Relaxed structures: TaMo2ReS8

One point defect at a time was put into TaMo2ReS8: S vacancy (site 3 of 4); Ta-on-Mo antisite (site 2 of 2). The perfect cell has 24 atoms. Its lattice was held, and the atoms relaxed.

TaMo2ReS8 (Pmm2), relaxed in r2SCAN+D3(BJ) (VASP):
{"group": "Pmm2", "cell": {"a": 3.182, "b": 12.362, "c": 5.512}, "sites": [["Mo", "1a", 0, 0, 0.6659], ["Mo", "1c", 0.5, 0, 0.1658], ["Re", "1d", 0.5, 0.5, 0.8357], ["S", "2g", 0, 0.1254, 0.3326], ["S", "2g", 0, 0.3746, 0.6734], ["S", "2h", 0.5, 0.1253, 0.8323], ["S", "2h", 0.5, 0.3717, 0.1602], ["Ta", "1b", 0, 0.5, 0.3354]]}

TaMo2ReS8 (Pmm2), relaxed in rev-vdW-DF2 (VASP):
{"group": "Pmm2", "cell": {"a": 3.182, "b": 12.359, "c": 5.51}, "sites": [["Mo", "1a", 0, 0, 0.6658], ["Mo", "1c", 0.5, 0, 0.1657], ["Re", "1d", 0.5, 0.5, 0.8361], ["S", "2g", 0, 0.1266, 0.3326], ["S", "2g", 0, 0.3731, 0.6735], ["S", "2h", 0.5, 0.1265, 0.8322], ["S", "2h", 0.5, 0.3702, 0.1604], ["Ta", "1b", 0, 0.5, 0.335]]}

TaMo2ReS8 (Pmm2), relaxed in optB88-vdW (CP2K):
{"group": "Pmm2", "cell": {"a": 3.214, "b": 12.491, "c": 5.565}, "sites": [["Mo", "1a", 0, 0, 0.6661], ["Mo", "1c", 0.5, 0, 0.166], ["Re", "1d", 0.5, 0.5, 0.8356], ["S", "2g", 0, 0.1262, 0.3329], ["S", "2g", 0, 0.3747, 0.6726], ["S", "2h", 0.5, 0.1262, 0.8326], ["S", "2h", 0.5, 0.3721, 0.1605], ["Ta", "1b", 0, 0.5, 0.3349]]}

A neutral Ta-on-Mo antisite (site 2 of 2) in TaMo2ReS8 (Pmm2), 24-atom cell, relaxed in r2SCAN+D3(BJ) (VASP):
{"group": "Amm2", "cell": {"a": 12.362, "b": 6.365, "c": 11.024}, "sites": [["Mo", "2a", 0, 0, 0.833], ["Mo", "4d", 0, 0.2498, 0.0824], ["Re", "4e", 0.5, 0.2499, 0.9181], ["S", "4c", 0.1244, 0, 0.666], ["S", "4c", 0.126, 0, 0.1639], ["S", "4c", 0.3746, 0, 0.8371], ["S", "4c", 0.3746, 0, 0.3371], ["S", "8f", 0.126, 0.2471, 0.9169], ["S", "8f", 0.3718, 0.2499, 0.0805], ["Ta", "2a", 0, 0, 0.3326], ["Ta", "2b", 0.5, 0, 0.1679], ["Ta", "2b", 0.5, 0, 0.6678]]}

A neutral Ta-on-Mo antisite (site 2 of 2) in TaMo2ReS8 (Pmm2), 24-atom cell, relaxed in rev-vdW-DF2 (VASP):
{"group": "Amm2", "cell": {"a": 12.359, "b": 6.364, "c": 11.019}, "sites": [["Mo", "2a", 0, 0, 0.1669], ["Mo", "4d", 0, 0.2496, 0.9176], ["Re", "4e", 0.5, 0.2499, 0.0818], ["S", "4c", 0.1256, 0, 0.334], ["S", "4c", 0.1273, 0, 0.8362], ["S", "4c", 0.3731, 0, 0.163], ["S", "4c", 0.3731, 0, 0.6629], ["S", "8f", 0.1273, 0.2469, 0.083], ["S", "8f", 0.3703, 0.2499, 0.9195], ["Ta", "2a", 0, 0, 0.6674], ["Ta", "2b", 0.5, 0, 0.3325], ["Ta", "2b", 0.5, 0, 0.8324]]}

A neutral Ta-on-Mo antisite (site 2 of 2) in TaMo2ReS8 (Pmm2), 24-atom cell, relaxed in optB88-vdW (CP2K):
{"group": "Amm2", "cell": {"a": 12.491, "b": 6.429, "c": 11.131}, "sites": [["Mo", "2a", 0, 0, 0.1669], ["Mo", "4d", 0, 0.2498, 0.9174], ["Re", "4e", 0.5, 0.2499, 0.0819], ["S", "4c", 0.1253, 0, 0.3339], ["S", "4c", 0.1263, 0, 0.8353], ["S", "4c", 0.3747, 0, 0.1633], ["S", "4c", 0.3748, 0, 0.6633], ["S", "8f", 0.1263, 0.2482, 0.0833], ["S", "8f", 0.3722, 0.2499, 0.9194], ["Ta", "2a", 0, 0, 0.6673], ["Ta", "2b", 0.5, 0, 0.3324], ["Ta", "2b", 0.5, 0, 0.8324]]}
